Sn2GeS6 (R-3)

This crystal was built from Sn2GeSe6 (R-3; itself made from SnSe2 by substitution) by replacing Se by S.

How was it computed?
We optimised the atoms and lattice with plane-wave r2SCAN+rVV10 in VASP, keeping the symmetry. We then ran the hybrid HSE06 (VASP) on the result. For comparison we relaxed it with rev-vdW-DF2 (VASP).

Computing times, on virtual CPUs of a shared AMD EPYC server
Method | k-points | One run
r2SCAN+rVV10 (VASP) | 6×6×6 | 3.3 min on 6 CPUs
rev-vdW-DF2 (VASP) | 6×6×6 | 2.2 min on 4 CPUs
PBE0 (VASP) | 3×3×3 | 2.9 min on 16 CPUs
HSE06 (VASP) | 3×3×3 | 4.6 min on 16 CPUs
One run is the wall time to compute the 9-atom cell from scratch, at fixed geometry with those k-points, plus any analysis of its bands, orbitals and charges, which differs between methods.

The formation energy's elemental references include the S8 molecule.

What does the calculation predict?
Property | Method and value
Band gap (eV) | r2SCAN+rVV10 gives 1.51, HSE06 gives 2.04, rev-vdW-DF2 gives 0.98
Formation energy (eV/atom) | r2SCAN+rVV10 gives −0.491, rev-vdW-DF2 gives −0.443
Volume per atom (Å³) | r2SCAN+rVV10 gives 21.91, rev-vdW-DF2 gives 21.89
Harmonic-mean electron mass (m_e) | r2SCAN+rVV10 gives 0.422, rev-vdW-DF2 gives 0.387
Harmonic-mean hole mass (m_e) | rev-vdW-DF2 gives 1.00

In r2SCAN+rVV10 the gap is indirect; the valence edge is mainly S p; the conduction edge is mainly S p and Sn s. OptPBE-vdW in the program VASP disagrees on the harmonic-mean hole mass, giving 1.59 m_e. PBE0 typically makes a semiconductor's gap 0.5 eV too wide. The hybrid PBE0 in the program VASP disagrees on the band gap, giving 2.83 eV.

Where are the atoms?
{"space_group": "R-3 (No. 148, hexagonal axes)", "abc_angstrom": [6.201, 6.201, 17.761], "angles": [90, 90, 120], "sites": [["Ge", "3a", 0, 0, 0], ["S", "18f", 0.3513, 0.0163, 0.2525], ["Sn", "6c", 0, 0, 0.3327]]}